Monoclinic LuTaO4 from first principles

This crystal was built from YTaO4 (P21/c; itself made from LaTaO4 by substitution) by replacing Y by Lu.

VASP relaxed the cell in PBE, with PBE PAW potentials (O, Lu, Ta_pv), a 520 eV cutoff, Gaussian smearing of 0.02 eV, at least 30 steps in each loop of a response to a field. That geometry also served for the hybrid HSE06@PBE (GPAW). A copy was also relaxed with the machine-learned potential SevenNet-0.

Computing times, on virtual CPUs of a shared server
Method | k-points | One run
PBE (VASP) | 3×4×3 | not given
r2SCAN+rVV10 (VASP) | 3×4×3 | not given
HSE06@PBE (GPAW) | 2×2×2 | 9.5 min on 8 CPUs
SevenNet-0 | n/a | under 1 s on 1 CPU
One run is the wall time to compute the 24-atom cell from scratch, at fixed geometry with those k-points, plus any analysis of its bands, orbitals and charges, which differs between methods.

data_LuTaO4
_symmetry_space_group_name_H-M 'P21/c'
_symmetry_Int_Tables_number 14
_cell_length_a 7.6
_cell_length_b 5.304
_cell_length_c 7.596
_cell_angle_alpha 90
_cell_angle_beta 98.75
_cell_angle_gamma 90
loop_
_atom_site_label
_atom_site_fract_x
_atom_site_fract_y
_atom_site_fract_z
O1 0.3126 0.024 0.3884
O2 0.6052 0.0341 0.1797
O3 0.1733 0.8787 0.0651
O4 0.0673 0.4047 0.1949
Lu1 0.3476 0.2252 0.1239
Ta1 0.1654 0.7342 0.3203

Property | Method and value
Band gap (eV) | PBE gives 3.76, HSE06@PBE gives 5.74
Formation energy (eV/atom) | PBE gives −3.212, SevenNet-0 gives −3.318
Volume per atom (Å³) | PBE gives 12.61, SevenNet-0 gives 12.52
Bulk modulus (GPa) | SevenNet-0 gives 78

In PBE the gap is nearly direct; the valence edge is mainly O p; the conduction edge is mainly Ta d.

A sample of this composition has been made, with a cell that fits P2/c (Dias et al., 2016).

At 0 K, SevenNet-0 finds no imaginary vibration in a supercell of 48 atoms.